Relaxed structures: RuBi4I2

In RuBi4I2, every I atom was replaced by Cl or Br. Each began in the structure of RuBi4I2, and the atoms and the lattice relaxed within its symmetry.

RuBi4I2 (I4/m), unstable to distortion according to a learned potential, relaxed in rev-vdW-DF2 (Quantum ESPRESSO):
{"group": "I4/m", "cell": {"a": 11.894, "c": 6.779}, "sites": [["Bi", "8h", 0.0644, 0.8315, 0.5], ["Bi", "8h", 0.0933, 0.178, 0], ["I", "8h", 0.1065, 0.643, 0], ["Ru", "4e", 0, 0, 0.2101]]}

RuBi4I2 (I4/m), unstable to distortion according to a learned potential, relaxed in r2SCAN+D3(BJ) (VASP):
{"group": "I4/m", "cell": {"a": 11.892, "c": 6.802}, "sites": [["Bi", "8h", 0.0649, 0.8333, 0.5], ["Bi", "8h", 0.0924, 0.1772, 0], ["I", "8h", 0.1065, 0.6448, 0], ["Ru", "4e", 0, 0, 0.2097]]}

RuBi4Cl2 (I4/m), unstable to distortion according to a learned potential, relaxed in rev-vdW-DF2 (Quantum ESPRESSO):
{"group": "I4/m", "cell": {"a": 11.063, "c": 6.758}, "sites": [["Bi", "8h", 0.0371, 0.8088, 0.5], ["Bi", "8h", 0.1179, 0.1815, 0], ["Cl", "8h", 0.0748, 0.6483, 0], ["Ru", "4e", 0, 0, 0.2094]]}

RuBi4Cl2 (I4/m), unstable to distortion according to a learned potential, relaxed in r2SCAN+D3(BJ) (VASP):
{"group": "I4/m", "cell": {"a": 11.06, "c": 6.771}, "sites": [["Bi", "8h", 0.0387, 0.8109, 0.5], ["Bi", "8h", 0.1149, 0.1819, 0], ["Cl", "8h", 0.0779, 0.6508, 0], ["Ru", "4e", 0, 0, 0.209]]}

RuBi4Br2 (I4/m), unstable to distortion according to a learned potential, relaxed in HSE06+D3 (VASP):
{"group": "I4/m", "cell": {"a": 11.496, "c": 6.745}, "sites": [["Bi", "8h", 0.0561, 0.8245, 0.5], ["Bi", "8h", 0.0939, 0.1828, 0], ["Br", "8h", 0.1063, 0.6562, 0], ["Ru", "4e", 0, 0, 0.2099]]}

RuBi4Br2 (I4/m), unstable to distortion according to a learned potential, relaxed in rev-vdW-DF2 (Quantum ESPRESSO):
{"group": "I4/m", "cell": {"a": 11.389, "c": 6.766}, "sites": [["Bi", "8h", 0.0513, 0.8185, 0.5], ["Bi", "8h", 0.1051, 0.1819, 0], ["Br", "8h", 0.0921, 0.645, 0], ["Ru", "4e", 0, 0, 0.2094]]}

RuBi4Br2 (I4/m), unstable to distortion according to a learned potential, relaxed in r2SCAN+D3(BJ) (VASP):
{"group": "I4/m", "cell": {"a": 11.396, "c": 6.783}, "sites": [["Bi", "8h", 0.0543, 0.8213, 0.5], ["Bi", "8h", 0.1012, 0.1825, 0], ["Br", "8h", 0.0966, 0.6482, 0], ["Ru", "4e", 0, 0, 0.2091]]}
